Relaxed structures: BaCu4P2

In BaCu4P2, every P atom was replaced by As or Sb. Each began in the structure of BaCu4P2, and the atoms and the lattice relaxed within its symmetry.

BaCu4P2 (Cmmm), relaxed in PBEsol (our DFT code):
{"group": "Cmmm", "cell": {"a": 3.938, "b": 14.89, "c": 3.976}, "sites": [["Ba", "2a", 0, 0, 0], ["Cu", "4i", 0, 0.3068, 0], ["Cu", "4j", 0, 0.1986, 0.5], ["P", "4j", 0, 0.3788, 0.5]]}

BaCu4P2 (Cmmm), relaxed in LDA (VASP):
{"group": "Cmmm", "cell": {"a": 3.906, "b": 14.754, "c": 3.94}, "sites": [["Ba", "2a", 0, 0, 0], ["Cu", "4i", 0, 0.3061, 0], ["Cu", "4j", 0, 0.1988, 0.5], ["P", "4j", 0, 0.379, 0.5]]}

BaCu4P2 (Cmmm), relaxed in r2SCAN+SOC (our DFT code):
{"group": "Cmmm", "cell": {"a": 3.963, "b": 15.241, "c": 4.007}, "sites": [["Ba", "2a", 0, 0, 0], ["Cu", "4i", 0, 0.3066, 0], ["Cu", "4j", 0, 0.2003, 0.5], ["P", "4j", 0, 0.3759, 0.5]]}

BaCu4P2 (Cmmm), relaxed in MS-PBEl (VASP):
{"group": "Cmmm", "cell": {"a": 3.961, "b": 15.26, "c": 4.013}, "sites": [["Ba", "2a", 0, 0, 0], ["Cu", "4i", 0, 0.306, 0], ["Cu", "4j", 0, 0.2016, 0.5], ["P", "4j", 0, 0.3764, 0.5]]}

BaCu4P2 (Cmmm), relaxed in HSE06 (our DFT code):
{"group": "Cmmm", "cell": {"a": 4.03, "b": 14.998, "c": 4.118}, "sites": [["Ba", "2a", 0, 0, 0], ["Cu", "4i", 0, 0.3112, 0], ["Cu", "4j", 0, 0.2, 0.5], ["P", "4j", 0, 0.3754, 0.5]]}

BaCu4As2 (Cmmm), relaxed in PBEsol (our DFT code):
{"group": "Cmmm", "cell": {"a": 4.069, "b": 14.883, "c": 4.098}, "sites": [["As", "4j", 0, 0.384, 0.5], ["Ba", "2a", 0, 0, 0], ["Cu", "4i", 0, 0.302, 0], ["Cu", "4j", 0, 0.2013, 0.5]]}

BaCu4As2 (Cmmm), relaxed in r2SCAN+SOC (our DFT code):
{"group": "Cmmm", "cell": {"a": 4.086, "b": 15.337, "c": 4.123}, "sites": [["As", "4j", 0, 0.3804, 0.5], ["Ba", "2a", 0, 0, 0], ["Cu", "4i", 0, 0.3015, 0], ["Cu", "4j", 0, 0.2032, 0.5]]}

BaCu4As2 (Cmmm), relaxed in HSE06 (our DFT code):
{"group": "Cmmm", "cell": {"a": 4.162, "b": 14.962, "c": 4.244}, "sites": [["As", "4j", 0, 0.3808, 0.5], ["Ba", "2a", 0, 0, 0], ["Cu", "4i", 0, 0.306, 0], ["Cu", "4j", 0, 0.2023, 0.5]]}

BaCu4Sb2 (Cmmm), relaxed in PBEsol (our DFT code):
{"group": "Cmmm", "cell": {"a": 4.302, "b": 15.318, "c": 4.312}, "sites": [["Ba", "2a", 0, 0, 0], ["Cu", "4i", 0, 0.2933, 0], ["Cu", "4j", 0, 0.2068, 0.5], ["Sb", "4j", 0, 0.3859, 0.5]]}

BaCu4Sb2 (Cmmm), relaxed in LDA (VASP):
{"group": "Cmmm", "cell": {"a": 4.26, "b": 15.209, "c": 4.266}, "sites": [["Ba", "2a", 0, 0, 0], ["Cu", "4i", 0, 0.2924, 0], ["Cu", "4j", 0, 0.207, 0.5], ["Sb", "4j", 0, 0.3859, 0.5]]}

BaCu4Sb2 (Cmmm), relaxed in r2SCAN+SOC (our DFT code):
{"group": "Cmmm", "cell": {"a": 4.303, "b": 15.941, "c": 4.337}, "sites": [["Ba", "2a", 0, 0, 0], ["Cu", "4i", 0, 0.2931, 0], ["Cu", "4j", 0, 0.2093, 0.5], ["Sb", "4j", 0, 0.3818, 0.5]]}

BaCu4Sb2 (Cmmm), relaxed in MS-PBEl (VASP):
{"group": "Cmmm", "cell": {"a": 4.338, "b": 15.542, "c": 4.351}, "sites": [["Ba", "2a", 0, 0, 0], ["Cu", "4i", 0, 0.2931, 0], ["Cu", "4j", 0, 0.208, 0.5], ["Sb", "4j", 0, 0.3835, 0.5]]}

BaCu4Sb2 (Cmmm), relaxed in HSE06 (our DFT code):
{"group": "Cmmm", "cell": {"a": 4.374, "b": 15.682, "c": 4.416}, "sites": [["Ba", "2a", 0, 0, 0], ["Cu", "4i", 0, 0.2969, 0], ["Cu", "4j", 0, 0.2076, 0.5], ["Sb", "4j", 0, 0.3832, 0.5]]}

BaCu4As2 (Cmmm), held on the lattice of BaCu4P2, relaxed in r2SCAN (our DFT code):
{"group": "Cmmm", "cell": {"a": 3.963, "b": 15.237, "c": 4.009}, "sites": [["As", "4j", 0, 0.3838, 0.5], ["Ba", "2a", 0, 0, 0], ["Cu", "4i", 0, 0.3022, 0], ["Cu", "4j", 0, 0.2018, 0.5]]}

BaCu4As2 (Cmmm), held on the lattice of BaCu4P2, relaxed in PBEsol (our DFT code):
{"group": "Cmmm", "cell": {"a": 3.938, "b": 14.89, "c": 3.976}, "sites": [["As", "4j", 0, 0.3876, 0.5], ["Ba", "2a", 0, 0, 0], ["Cu", "4i", 0, 0.3029, 0], ["Cu", "4j", 0, 0.2, 0.5]]}

BaCu4As2 (Cmmm), held on the lattice of BaCu4P2, relaxed in r2SCAN+SOC (our DFT code):
{"group": "Cmmm", "cell": {"a": 3.963, "b": 15.24, "c": 4.007}, "sites": [["As", "4j", 0, 0.3839, 0.5], ["Ba", "2a", 0, 0, 0], ["Cu", "4i", 0, 0.3022, 0], ["Cu", "4j", 0, 0.2018, 0.5]]}

BaCu4As2 (Cmmm), held on the lattice of BaCu4P2, relaxed in HSE06 (our DFT code):
{"group": "Cmmm", "cell": {"a": 4.03, "b": 15.006, "c": 4.117}, "sites": [["As", "4j", 0, 0.3838, 0.5], ["Ba", "2a", 0, 0, 0], ["Cu", "4i", 0, 0.3052, 0], ["Cu", "4j", 0, 0.2014, 0.5]]}
